Relaxed structures: ZrPtP2F2

Sheets with different numbers of (001) layers were taken from layered ZrPtP2F2, stacked as in the bulk. Indices refer to the conventional cell of the ordered crystal (Pm). Each sheet stands free in vacuum, and its atoms and in-plane lattice relaxed.

A sheet of ZrPtP2F2 (Pm), 1 layer, relaxed in PBE+D3(BJ) (VASP) (doubtful):
6
Lattice="3.7124 0 0 0 4.4689 0 0 0 17.3518" pbc="T T F"
F 0 1.827 6.488
F 1.856 4.468 7.466
Zr 0 0.816 8.118
P 0 3.024 9.608
Pt 1.856 1.59 10.158
P 1.856 3.917 10.893

A sheet of ZrPtP2F2 (Pm), 2 layers, relaxed in PBE+D3(BJ) (VASP) (doubtful):
12
Lattice="3.696 0 0 0 4.4878 0 0 0 23.8398" pbc="T T F"
F 0 1.868 6.451
F 1.848 0.017 7.408
Zr 0 0.845 8.073
P 0 3.062 9.556
Pt 1.848 1.603 10.105
P 1.848 3.939 10.815
F 0 1.966 12.993
F 1.848 0.209 14.022
Zr 0 1.029 14.69
P 0 3.261 16.126
Pt 1.848 1.815 16.708
P 1.848 4.161 17.445
